Relaxed structures: In2SnS5

In In2SnS5, one S atom in 20 (site 2 of 5) was replaced by P or Se. All runs used one cell of 32 atoms, in which the atoms and the lattice relaxed.

Se substituting for S (site 2 of 5) in In2SnS5 (P1), 1 in 20, relaxed in HSE06:
32
Lattice="-6.4961 4.3012 -6.2691 -2.0676 8.0507 6.2219 8.5156 6.1996 0.0163" pbc="T T T"
S -4.863 3.847 -4.499
S -1.925 2.989 -3.038
S -6.214 9.143 -3.023
S 0.181 9.188 -2.995
Sn -3.905 9.097 -2.607
Sn 2.495 9.148 -2.621
S 3.481 6.944 -2.054
S -2.912 6.904 -1.994
S -0.802 13.093 -2.014
In -0.984 8.355 -1.008
In 5.423 8.363 -1.044
In 1.142 14.519 -1.021
S -0.766 16.167 -0.551
S 1.39 3.819 -0.549
S -2.906 9.971 -0.515
S 3.516 9.993 -0.537
In 2.099 6.219 -0.04
In 8.502 6.209 0.015
In -2.195 12.365 -0.005
In 4.219 12.38 0.029
S 0.313 7.58 0.811
S 6.707 7.604 0.798
S -3.97 13.778 0.79
S 2.428 13.772 0.822
S -0.522 11.859 1.732
S -2.637 5.662 1.757
Se 3.888 5.748 1.752
S 2.404 11.063 3.238
Sn -1.685 10.981 3.599
Sn 4.713 10.988 3.642
S -0.691 8.789 4.216
In 1.239 10.231 5.219

Se substituting for S (site 2 of 5) in In2SnS5 (P1), 1 in 20, relaxed in PBEsol:
32
Lattice="-6.4232 4.2956 -6.157 -2.0949 7.7955 5.9988 8.3632 5.9916 -0.0604" pbc="T T T"
In -6.402 4.31 -6.151
S -4.729 3.955 -4.37
S -1.956 3.022 -3.055
S -6.227 9.037 -3.102
S 0.085 8.995 -3.108
Sn -3.911 8.924 -2.651
Sn 2.403 8.92 -2.666
S 3.385 6.673 -2.188
S -0.878 12.693 -2.198
S -2.936 6.675 -2.124
In 1.04 14.128 -1.175
In -1.026 8.119 -1.108
In 5.294 8.101 -1.146
S -0.892 15.705 -0.574
S -2.957 9.677 -0.48
S 3.369 9.659 -0.505
S 1.32 3.66 -0.447
In 2.082 6.061 -0.104
In -2.196 12.07 -0.123
In -4.236 6.06 -0.045
S 0.255 7.387 0.745
S 6.548 7.367 0.732
S 2.305 13.411 0.697
S -4 13.459 0.674
S -0.498 11.67 1.628
S -2.551 5.639 1.713
Se 3.893 5.714 1.707
S 2.258 10.769 2.971
Sn 4.57 10.639 3.426
Sn -1.738 10.678 3.403
S -0.763 8.435 3.932
In 1.152 9.876 4.959

Se substituting for S (site 2 of 5) in In2SnS5 (P1), 1 in 20, relaxed in r2SCAN:
32
Lattice="-6.4973 4.2608 -6.2943 -2.0017 7.865 6.1027 8.51 6.1266 0.0138" pbc="T T T"
S -4.83 3.84 -4.522
S -6.187 8.95 -3.15
S 0.196 8.999 -3.094
Sn -3.878 8.938 -2.699
Sn 2.511 9.005 -2.676
S -2.872 6.733 -2.083
S 3.509 6.793 -2.098
S -0.747 12.831 -2.136
In -0.972 8.212 -1.079
In 5.418 8.245 -1.068
In 1.166 14.288 -1.123
S -2.92 9.799 -0.568
S -0.771 15.904 -0.637
S 1.343 3.762 -0.525
S 3.48 9.843 -0.55
In 2.116 6.146 -0.064
In -2.145 12.177 -0.102
In -0.009 0.029 0.014
In 4.25 12.215 -0.034
S -3.899 13.63 0.68
S 2.479 13.647 0.746
S 0.346 7.546 0.774
S 6.732 7.597 0.802
S -0.446 11.69 1.625
S -2.575 5.59 1.688
Se 3.924 5.704 1.722
S -3.93 10.774 3.015
S 2.447 10.812 3.097
Sn -1.62 10.749 3.464
Sn 4.757 10.777 3.539
S -0.617 8.546 4.086
In 1.285 10.017 5.107
